Computed properties of Ca2Ni4AgAs3 (P-4m2)

Ca2Ni4AgAs3 was derived from Ca2Pd4AgSb3 (P-4m2) by replacing Pd by Ni, then replacing Sb by As.

How was it computed?
The geometry is from r2SCAN (our DFT code, 500 eV cutoff) under symmetry constraints. Values from the hybrid HSE06 (our DFT code), PBEsol (our DFT code) and the machine-learned potential PET-OMat-S follow a separate relaxation.

Computing times, on virtual CPUs of a shared AMD EPYC server
Method | k-points | One run
r2SCAN (our DFT code) | 8×8×3 | 66 s on 1 CPU
r2SCAN (VASP) | 8×8×3 | not given
PBEsol (our DFT code) | 8×8×3 | 42 s on 1 CPU
r2SCAN+rVV10 (our DFT code) | 8×8×3 | 42 s on 1 CPU
HSE06 (our DFT code) | 8×8×3 | 82 s on 6 CPUs
PET-OMat-S | n/a | under 1 s on 1 CPU
PBEsol+DMFT (w2dynamics) | 8×8×4 | not given
One run is the wall time to compute the 10-atom cell from scratch, at fixed geometry with those k-points, plus any analysis of its bands, orbitals and charges, which differs between methods. DMFT's k-points and times are for primitive cells, which can have fewer atoms, and one run covers its bands and all the iterations of its loop.

The properties listed below are for a state with no moment on Ni. HSE06 tends to make a metal's bands too wide and its moments too large, so a GGA is often nearer to measurement. The density of states is a broadened average over interpolated bands, and can be 20% or more from the value at the Fermi level itself.

Where are the atoms?
The crystal is tetragonal (P-4m2). Its primitive cell in POSCAR format:
Ca2Ni4AgAs3
1.0
4.1158 0 0
0 4.1158 0
0 0 9.6829
Ca Ni Ag As
2 4 1 3
Direct
0 0.5 0.2456
0.5 0 0.7544
0 0 0
0.5 0.5 0
0 0.5 0.6378
0.5 0 0.3622
0.5 0.5 0.5
0 0 0.5
0 0.5 0.8726
0.5 0 0.1274

What does the calculation predict?
Property | r2SCAN | HSE06 | PBEsol | PET-OMat-S
Formation energy (eV/atom) | −0.582 | −0.569 | −0.566 | −0.529
Volume per atom (Å³) | 16.40 | 16.46 | 16.07 | 16.81
Bulk modulus (GPa) | n/a | n/a | 114 | 98
Density of states at E_F (states/eV per atom) | 0.52 | 0.39 | 0.54 | n/a
Shear modulus (GPa) | n/a | n/a | 36 | 33
Debye temperature from elasticity (K) | n/a | n/a | 307 | 298
Highest phonon at Γ (cm⁻¹) | n/a | n/a | 280 | 264

It has no band gap in r2SCAN. It has none in HSE06 either. Dynamical mean-field theory (PBEsol+DMFT in w2dynamics; U = 8.5 eV and J = 0.93 eV on Ni d; a static U of 2 eV on As p) describes the paramagnet at 600 K. Such results depend on U and J, and some true Mott insulators stay metals. The paramagnet is a Fermi liquid. It has a mass enhancement of 1.4 and no large unscreened d moment.

What is known of its stability?
At 0 K, PBEsol finds no imaginary vibration at the zone centre.